Relaxed structures: Cu3Pt

One point defect at a time was put into Cu3Pt: Pt vacancy; Cu vacancy; O interstitial. The perfect cell has 32 atoms. Its lattice was held, and the atoms relaxed.

A neutral O interstitial in Cu3Pt (Pm-3m), 32-atom cell, relaxed in PBEsol (VASP):
{"group": "Pm-3m", "cell": {"a": 7.338}, "sites": [["Cu", "6e", 0, 0, 0.2739], ["Cu", "6f", 0.2504, 0.5, 0.5], ["Cu", "12h", 0, 0.2549, 0.5], ["O", "1a", 0, 0, 0], ["Pt", "8g", 0.2523, 0.2523, 0.2523]]}
